Crystal record: NbTaSi4 (Amm2)

NbTaSi4 was built from TiTaSi4 (Amm2; itself made from TiSi2 by substitution) by replacing Ti by Nb.

Method
Structure relaxed by PBEsol in the program VASP. Relaxed separately: the machine-learned potential SevenNet-l3i5.

Computing times, on virtual CPUs of a shared server
Method | k-points | One run
PBEsol (VASP) | 11×11×11 | 3 min on 2 CPUs
SevenNet-l3i5 | n/a | under 1 s on 1 CPU
One run is the wall time to compute the 6-atom cell from scratch, at fixed geometry with those k-points, plus any analysis of its bands, orbitals and charges, which differs between methods.

The density of states is a broadened average over interpolated bands, and can be 20% or more from the value at the Fermi level itself.

Structure
The crystal is orthorhombic (Amm2). Its primitive cell in fractional coordinates:
a, b, c = 3.531, 3.562, 7.254 Å; α, β, γ = 90°, 104.09°, 90°
Si 0.4421 0.5 0.8842
Si 0.5583 0 0.1167
Si 0.7505 0.5 0.501
Si 0.2494 0 0.4989
Nb 0.1093 0.5 0.2187
Ta 0.8902 0 0.7805

Properties
Property | Method and value
Formation energy (eV/atom) | PBEsol gives −0.427, SevenNet-l3i5 gives −0.452
Volume per atom (Å³) | PBEsol gives 14.75, SevenNet-l3i5 gives 15.22
Bulk modulus (GPa) | SevenNet-l3i5 gives 173
Density of states at E_F (states/eV per atom) | PBEsol gives 0.42

It has no band gap in PBEsol, and the states at the Fermi level are mainly Nb d and Ta d.

Stability
At 0 K, SevenNet-l3i5 finds no imaginary vibration in a supercell of 48 atoms.